Crystal record: Ta2WTi3 (Amm2)

This crystal was built from Ta2WMo3 (Amm2; itself made from Ta by substitution) by replacing Mo by Ti.

The geometry is from r2SCAN (our DFT code, 500 eV cutoff) under symmetry constraints. Values from PBEsol (our DFT code) follow a separate relaxation.

Computing times, on virtual CPUs of a shared AMD EPYC server
Method | k-points | One run
r2SCAN (our DFT code) | 12×9×9 | 96 s on 1 CPU
PBEsol (our DFT code) | 12×9×9 | 73 s on 1 CPU
LAK (VASP) | 12×9×9 | not given
HSE06 (our DFT code) | 10×7×7 | 79 s on 6 CPUs
One run is the wall time to compute the 6-atom cell from scratch, at fixed geometry with those k-points, plus any analysis of its bands, orbitals and charges, which differs between methods.

The plasma energy is the unscreened one, from the bands' slopes on the Fermi surface, which was sampled on a fine grid of its own, and not on the k-mesh. It is not the plasmon's energy, which is shifted by transitions between bands. Among metals that have been measured, Drude fits to optical data mostly come within 10% of such values for simple and noble metals. They are up to about 40% lower for transition metals and their compounds, and lower still for strongly correlated ones. The mean over directions is a root mean square. Spin-orbit coupling can matter with Ta and W: in tests on metals with 5d elements, it lowered the plasma energy by 5% typically and 17% at most. The resistivity is only the part that phonons cause in a perfect, ordered crystal, by the Boltzmann equation with harmonic phonons and no thermal expansion. In tests, half of 74 compounds measured 1.1 to 2 times r2SCAN's value, or 1.2 to 2.1 times PBEsol's, in part from their defects. A quarter measured more, carbides often several times as much, and a few about a third less than was computed. Spin-orbit coupling is left out, and can matter with Ta or W: in tests with Ta, W, Re, Ir and Pt, leaving it out put the resistivity 4 to 36% low. With a mean free path under about 3 nm a real metal's resistivity begins to saturate. That is left out, and may be why PBEsol puts titanium's and vanadium's about 25% high. Vanadium's is 60% high in r2SCAN, which makes its coupling too strong. The mean over directions is the inverse of the mean conductivity, and is near a polycrystal's value.

The crystal is orthorhombic (Amm2). Its primitive cell in extended XYZ format, in Å:
6
Lattice="3.2326 0 0 0 2.2822 6.9831 0 -2.2822 6.9831" pbc="T T T"
Ti 1.616 0 11.87
Ti 1.616 0 6.953
Ti 0 0 4.511
Ta 0 0 9.365
Ta 1.616 0 2.196
W 0 0 0.021

Formation energy (eV/atom): r2SCAN gives 0.038, PBEsol gives 0.027
Volume per atom (Å³): r2SCAN gives 17.17, PBEsol gives 16.69
Resistivity from phonons at 300 K (mean over directions), in μΩ cm: r2SCAN gives 53.3, PBEsol gives 46.5
Drude plasma energy (mean over directions), in eV: r2SCAN gives 4.64, PBEsol gives 5.04

It has no band gap in r2SCAN, and the states at the Fermi level are mainly Ti d and Ta d. It has none in HSE06 either.

At 0 K, r2SCAN finds no imaginary vibration in a supercell of 216 atoms. In r2SCAN it is unstable against its elements.